Relaxed structures: CaLa2S4

In CaLa2S4, every S atom was replaced by Se or Te. Each began in the structure of CaLa2S4, and the atoms and the lattice relaxed within its symmetry.

CaLa2Te4 (I-42d), relaxed in r2SCAN:
{"group": "I-42d", "cell": {"a": 9.656, "c": 9.803}, "sites": [["Ca", "4a", 0, 0, 0], ["La", "8d", 0.1266, 0.25, 0.625], ["Te", "16e", 0.0731, 0.1807, 0.3034]]}

CaLa2Te4 (I-42d), relaxed in PBEsol:
{"group": "I-42d", "cell": {"a": 9.475, "c": 9.584}, "sites": [["Ca", "4a", 0, 0, 0], ["La", "8d", 0.1258, 0.25, 0.625], ["Te", "16e", 0.0759, 0.1768, 0.2992]]}

CaLa2Se4 (I-42d), held on the lattice of CaLa2S4, relaxed in r2SCAN:
{"group": "I-42d", "cell": {"a": 8.684, "c": 8.752}, "sites": [["Ca", "4a", 0, 0, 0], ["La", "8d", 0.126, 0.25, 0.625], ["Se", "16e", 0.0749, 0.1776, 0.2973]]}

CaLa2Se4 (I-42d), held on the lattice of CaLa2S4, relaxed in PBEsol:
{"group": "I-42d", "cell": {"a": 8.547, "c": 8.593}, "sites": [["Ca", "4a", 0, 0, 0], ["La", "8d", 0.1251, 0.25, 0.625], ["Se", "16e", 0.0763, 0.1756, 0.2946]]}
